Relaxed structures: ScGeSb3Te7

One point defect at a time was put into ScGeSb3Te7: Ge-on-Te antisite (site 2 of 7); Te vacancy (site 4 of 7); Te vacancy (site 7 of 7). The perfect cell has 36 atoms. Its lattice was held, and the atoms relaxed.

ScGeSb3Te7 (P3m1), relaxed in r2SCAN+rVV10:
{"group": "P3m1", "cell": {"a": 4.237, "c": 24.044}, "sites": [["Ge", "1a", 0, 0, 0.5005], ["Sb", "1b", "1/3", "2/3", 0.9153], ["Sb", "1c", "2/3", "1/3", 0.0816], ["Sb", "1c", "2/3", "1/3", 0.3478], ["Sc", "1b", "1/3", "2/3", 0.6527], ["Te", "1a", 0, 0, 0.0005], ["Te", "1a", 0, 0, 0.2777], ["Te", "1a", 0, 0, 0.7146], ["Te", "1b", "1/3", "2/3", 0.1539], ["Te", "1b", "1/3", "2/3", 0.4341], ["Te", "1c", "2/3", "1/3", 0.5764], ["Te", "1c", "2/3", "1/3", 0.8449]]}

A neutral Ge-on-Te antisite (site 2 of 7) in ScGeSb3Te7 (P3m1), 36-atom cell, spin-polarized, relaxed in r2SCAN+rVV10:
{"group": "P31m", "cell": {"a": 7.339, "c": 24.044}, "sites": [["Ge", "1a", 0, 0, 0.8441], ["Ge", "3c", 0, 0.3345, 0.5019], ["Sb", "1a", 0, 0, 0.0764], ["Sb", "2b", "1/3", "2/3", 0.0826], ["Sb", "3c", 0, 0.6669, 0.6555], ["Sb", "3c", 0, 0.6898, 0.9102], ["Sc", "1a", 0, 0, 0.3491], ["Sc", "2b", "1/3", "2/3", 0.3492], ["Te", "1a", 0, 0, 0.5692], ["Te", "2b", "1/3", "2/3", 0.5686], ["Te", "2b", "1/3", "2/3", 0.8447], ["Te", "3c", 0, 0.3299, 0.7262], ["Te", "3c", 0, 0.3319, 0.998], ["Te", "3c", 0, 0.3332, 0.2872], ["Te", "3c", 0, 0.666, 0.1522], ["Te", "3c", 0, 0.6662, 0.4259]]}

A neutral Ge-on-Te antisite (site 2 of 7) in ScGeSb3Te7 (P3m1), 36-atom cell, spin-polarized, relaxed in rVV10:
{"group": "P31m", "cell": {"a": 7.492, "c": 24.052}, "sites": [["Ge", "1a", 0, 0, 0.841], ["Ge", "3c", 0, 0.3354, 0.5012], ["Sb", "1a", 0, 0, 0.0788], ["Sb", "2b", "1/3", "2/3", 0.0857], ["Sb", "3c", 0, 0.6674, 0.6592], ["Sb", "3c", 0, 0.6883, 0.9092], ["Sc", "1a", 0, 0, 0.3457], ["Sc", "2b", "1/3", "2/3", 0.3459], ["Te", "1a", 0, 0, 0.5699], ["Te", "2b", "1/3", "2/3", 0.5688], ["Te", "2b", "1/3", "2/3", 0.8423], ["Te", "3c", 0, 0.3281, 0.7309], ["Te", "3c", 0, 0.3322, 0.9978], ["Te", "3c", 0, 0.3332, 0.2838], ["Te", "3c", 0, 0.6661, 0.4215], ["Te", "3c", 0, 0.6669, 0.1561]]}

A neutral Te vacancy (site 4 of 7) in ScGeSb3Te7 (P3m1), 36-atom cell, relaxed in r2SCAN+rVV10:
35
Lattice="-6.3561 -3.6697 0 0 7.3394 0 0 0 -24.0441" pbc="T T T"
Te -4.197 -0.028 -24.021
Te -6.313 3.636 -24.033
Te -2.072 3.643 -24.033
Sb -6.313 -1.232 -22.081
Sb -4.212 2.406 -22.081
Sb -2.08 6.089 -22.072
Te -6.316 1.195 -20.358
Te -2.076 1.194 -20.336
Te -4.195 4.864 -20.336
Te -4.265 0.011 -17.497
Te -0.035 0.014 -17.407
Te -2.153 3.686 -17.407
Sb -2.095 6.098 -15.934
Sb -4.828 2.143 -15.636
Sb -0.036 3.102 -15.636
Te -4.283 -2.443 -13.571
Te -2.149 1.254 -13.571
Ge -3.984 -0.151 -11.967
Ge -0.042 0.335 -11.972
Ge -2.434 3.532 -11.972
Te -2.176 -1.195 -10.134
Te -0.022 2.42 -10.136
Te -4.229 2.471 -10.136
Sc -4.258 -2.44 -8.318
Sc -2.139 1.231 -8.318
Sc -0.019 4.899 -8.292
Te -4.277 0.018 -6.819
Te -2.116 3.689 -6.822
Te -0.019 7.32 -6.822
Te -6.317 -1.256 -3.713
Te -4.193 2.422 -3.713
Te -2.078 6.088 -3.709
Sb -6.321 1.198 -2.01
Sb -2.074 1.201 -2.024
Sb -4.2 4.858 -2.024

A neutral Te vacancy (site 4 of 7) in ScGeSb3Te7 (P3m1), 36-atom cell, relaxed in rVV10:
35
Lattice="-6.4885 -3.7461 0 0 7.4923 0 0 0 -24.0524" pbc="T T T"
Te -4.292 -0.024 -24.015
Te -6.451 3.714 -24.029
Te -2.12 3.722 -24.029
Sb -6.454 -1.246 -22.042
Sb -4.315 2.459 -22.042
Sb -2.13 6.22 -22.031
Te -6.458 1.226 -20.281
Te -2.126 1.224 -20.266
Te -4.29 4.968 -20.266
Te -4.341 0.004 -17.586
Te -0.028 0.027 -17.491
Te -2.204 3.75 -17.491
Sb -2.111 6.209 -15.986
Sb -4.892 2.197 -15.701
Sb -0.027 3.131 -15.701
Te -4.371 -2.497 -13.62
Te -2.19 1.28 -13.62
Ge -4.061 -0.158 -11.977
Ge -0.04 0.343 -11.98
Ge -2.484 3.602 -11.98
Te -2.206 -1.228 -10.087
Te -4.329 2.514 -10.088
Te -0.02 2.485 -10.088
Sc -4.344 -2.492 -8.281
Sc -2.181 1.254 -8.281
Sc -0.017 5 -8.245
Te -4.359 0.014 -6.783
Te -2.161 3.761 -6.786
Te -0.016 7.476 -6.786
Te -6.456 -1.28 -3.775
Te -4.286 2.477 -3.775
Te -2.13 6.22 -3.771
Sb -2.126 1.231 -2.067
Sb -4.296 4.964 -2.067
Sb -6.461 1.228 -2.05

A neutral Te vacancy (site 7 of 7) in ScGeSb3Te7 (P3m1), 36-atom cell, spin-polarized, relaxed in r2SCAN+rVV10:
{"group": "P31m", "cell": {"a": 7.339, "c": 24.044}, "sites": [["Ge", "1a", 0, 0, 0.5053], ["Ge", "2b", "1/3", "2/3", 0.5005], ["Sb", "3c", 0, 0.3149, 0.6558], ["Sb", "3c", 0, 0.333, 0.9152], ["Sb", "3c", 0, 0.6659, 0.0823], ["Sc", "3c", 0, 0.6651, 0.3486], ["Te", "1a", 0, 0, 0.2875], ["Te", "1a", 0, 0, 0.9968], ["Te", "2b", "1/3", "2/3", 0.2862], ["Te", "2b", "1/3", "2/3", 0.7199], ["Te", "2b", "1/3", "2/3", 0.9976], ["Te", "3c", 0, 0.3334, 0.1532], ["Te", "3c", 0, 0.3374, 0.4254], ["Te", "3c", 0, 0.6638, 0.5682], ["Te", "3c", 0, 0.6701, 0.8432]]}

A neutral Te vacancy (site 7 of 7) in ScGeSb3Te7 (P3m1), 36-atom cell, spin-polarized, relaxed in rVV10:
{"group": "P31m", "cell": {"a": 7.492, "c": 24.052}, "sites": [["Ge", "1a", 0, 0, 0.5041], ["Ge", "2b", "1/3", "2/3", 0.5005], ["Sb", "3c", 0, 0.3105, 0.6601], ["Sb", "3c", 0, 0.3335, 0.9137], ["Sb", "3c", 0, 0.6661, 0.0848], ["Sc", "3c", 0, 0.665, 0.3457], ["Te", "1a", 0, 0, 0.2846], ["Te", "1a", 0, 0, 0.9969], ["Te", "2b", "1/3", "2/3", 0.2831], ["Te", "2b", "1/3", "2/3", 0.7248], ["Te", "2b", "1/3", "2/3", 0.9975], ["Te", "3c", 0, 0.3332, 0.1566], ["Te", "3c", 0, 0.3366, 0.4214], ["Te", "3c", 0, 0.6634, 0.5693], ["Te", "3c", 0, 0.6713, 0.8404]]}
